Relaxed structures: TaMo2CN2

Biaxial strain was applied to TaMo2CN2 in the (100) plane. Positive strain is tensile. Indices refer to the conventional cell of the ordered crystal (Cm). The atoms and the rest of the lattice relaxed, so that the only stress is the imposed one.

TaMo2CN2 (Cm), -1.6% biaxial strain in the (100) plane, relaxed in PBEsol (VASP):
{"group": "Cm", "cell": {"a": 7.647, "b": 2.852, "c": 5.647, "beta": 102.23}, "sites": [["C", "2a", 0.4423, 0.5, 0.6095], ["Mo", "2a", 0.335, 0, 0.3315], ["Mo", "2a", 0.499, 0.5, 0.0037], ["N", "2a", 0.1126, 0.5, 0.2778], ["N", "2a", 0.2774, 0, 0.9451], ["Ta", "2a", 0.167, 0.5, 0.6657]]}

TaMo2CN2 (Cm), -0.8% biaxial strain in the (100) plane, relaxed in PBEsol (VASP):
{"group": "Cm", "cell": {"a": 7.615, "b": 2.875, "c": 5.693, "beta": 102.35}, "sites": [["C", "2a", 0.4424, 0.5, 0.609], ["Mo", "2a", 0.3349, 0, 0.3316], ["Mo", "2a", 0.4992, 0.5, 0.0036], ["N", "2a", 0.1122, 0.5, 0.2781], ["N", "2a", 0.2775, 0, 0.9451], ["Ta", "2a", 0.167, 0.5, 0.6658]]}

TaMo2CN2 (Cm), +0.8% biaxial strain in the (100) plane, relaxed in PBEsol (VASP):
{"group": "Cm", "cell": {"a": 7.554, "b": 2.922, "c": 5.785, "beta": 102.57}, "sites": [["C", "2a", 0.4428, 0.5, 0.608], ["Mo", "2a", 0.3348, 0, 0.332], ["Mo", "2a", 0.4994, 0.5, 0.0037], ["N", "2a", 0.1117, 0.5, 0.2786], ["N", "2a", 0.2776, 0, 0.945], ["Ta", "2a", 0.167, 0.5, 0.6661]]}

TaMo2CN2 (Cm), +1.6% biaxial strain in the (100) plane, relaxed in PBEsol (VASP):
{"group": "Cm", "cell": {"a": 7.524, "b": 2.945, "c": 5.831, "beta": 102.67}, "sites": [["C", "2a", 0.443, 0.5, 0.6074], ["Mo", "2a", 0.3347, 0, 0.3322], ["Mo", "2a", 0.4995, 0.5, 0.0038], ["N", "2a", 0.1115, 0.5, 0.2789], ["N", "2a", 0.2777, 0, 0.9449], ["Ta", "2a", 0.167, 0.5, 0.6662]]}

TaMo2CN2 (Cm), +1.6% biaxial strain in the (100) plane, other dimensions held, relaxed in PBEsol (VASP):
{"group": "Cm", "cell": {"a": 7.59, "b": 2.945, "c": 5.831, "beta": 102.66}, "sites": [["C", "2a", 0.4429, 0.5, 0.6078], ["Mo", "2a", 0.3348, 0, 0.3322], ["Mo", "2a", 0.4994, 0.5, 0.0037], ["N", "2a", 0.1115, 0.5, 0.2788], ["N", "2a", 0.2777, 0, 0.9449], ["Ta", "2a", 0.1671, 0.5, 0.666]]}
